Crystal record: VNb2CN2 (Immm)

This crystal was built from TaNb2CN2 (Immm; itself made from NbN by substitution) by replacing Ta by V.

PBE: plane-wave DFT (GPAW), gave the structure
MACE-MPA-0: machine-learned potential, relaxed for itself

Computing times, on virtual CPUs of a shared server
Method | k-points | One run
PBE (GPAW) | 11×11×11 | 3.5 min on 8 CPUs
SCAN (VASP) | 11×11×11 | not given
MACE-MPA-0 | n/a | under 1 s on 1 CPU
One run is the wall time to compute the 6-atom cell from scratch, at fixed geometry with those k-points, plus any analysis of its bands, orbitals and charges, which differs between methods.

A machine-learned potential finds that this structure, once disturbed, distorts and gains at least 6 meV per atom. The density of states is a broadened average over interpolated bands, and can be 20% or more from the value at the Fermi level itself. The properties listed below are for a state without spin. A further run found that under PBE a magnetic state lies lower, so the missing moment comes from the set-up and isn't that functional's prediction. The formation energy's elemental references include diamond-cubic C.

data_VNb2CN2
_symmetry_space_group_name_H-M 'Immm'
_symmetry_Int_Tables_number 71
_cell_length_a 3.079
_cell_length_b 4.307
_cell_length_c 9.361
_cell_angle_alpha 90
_cell_angle_beta 90
_cell_angle_gamma 90
loop_
_atom_site_label
_atom_site_fract_x
_atom_site_fract_y
_atom_site_fract_z
C1 0 0 0
N1 0 0 0.3373
Nb1 0.5 0 0.1583
V1 0 0.5 0

Formation energy (eV/atom): PBE gives −0.849, MACE-MPA-0 gives −0.813
Volume per atom (Å³): PBE gives 10.35, MACE-MPA-0 gives 10.36
Bulk modulus (GPa): MACE-MPA-0 gives 246
Density of states at E_F (states/eV per atom): PBE gives 0.57

It has no band gap in PBE, and the states at the Fermi level are mainly V d and Nb d. Local-orbital LDA in the program SIESTA disagrees on the formation energy, giving −1.280 eV/atom.

At 0 K, MACE-MPA-0 finds it unstable, with imaginary vibration in a supercell of 48 atoms (down to 113i cm⁻¹).